Computed properties of CaPb2PSb (P3m1)

CaPb2PSb was derived from SrCd2PSb (P3m1; itself made from SrCd2P2 by substitution) by replacing Sr by Ca, then replacing Cd by Pb.

How was it computed?
Structure relaxed by PBEsol in the program VASP. Also run on that structure: r2SCAN+rVV10 (VASP). Relaxed separately: the machine-learned potential PET-MAD-S 1.6.

Computing times, on virtual CPUs of a shared server
Method | k-points | One run
PBEsol (VASP) | 10×10×5 | 1.9 min on 1 CPU
r2SCAN+rVV10 (VASP) | 10×10×5 | 8 min on 4 CPUs
PET-MAD-S 1.6 | n/a | under 1 s on 1 CPU
One run is the wall time to compute the 5-atom cell from scratch, at fixed geometry with those k-points, plus any analysis of its bands, orbitals and charges, which differs between methods.

The cell's proportions changed by 40% as it relaxed. Spin-orbit coupling is left out of the properties listed below, though the crystal holds Pb. The formation energy's elemental references include orthorhombic P.

Where are the atoms?
The crystal is trigonal (P3m1). Its primitive cell in extended XYZ format, in Å:
5
Lattice="2.1113 -3.6569 0 -4.2227 0 0 0 0 -9.6287" pbc="T T T"
P 0 -2.438 -7.801
Ca -2.111 -1.219 -9.381
Pb 0 -2.438 -3.496
Pb 0 0 -6.372
Sb 0 0 -1.837

Ca has 3 P at 2.90 and 3 Sb at 3.21 Å.

What is known of its stability?
At 0 K, PBEsol finds no imaginary vibration at the zone centre.

What does the calculation predict?
Band gap (eV): PBEsol gives 0.00, r2SCAN+rVV10 gives 0.14
Formation energy (eV/atom): PBEsol gives −0.402, PET-MAD-S 1.6 gives −0.535
Volume per atom (Å³): PBEsol gives 29.74, PET-MAD-S 1.6 gives 31.15
Bulk modulus (GPa): PBEsol gives 33, PET-MAD-S 1.6 gives 28
Shear modulus (GPa): PBEsol gives 15, PET-MAD-S 1.6 gives 9
Highest TO phonon at Γ (cm⁻¹): PBEsol gives 236, PET-MAD-S 1.6 gives 240

It has no band gap in PBEsol.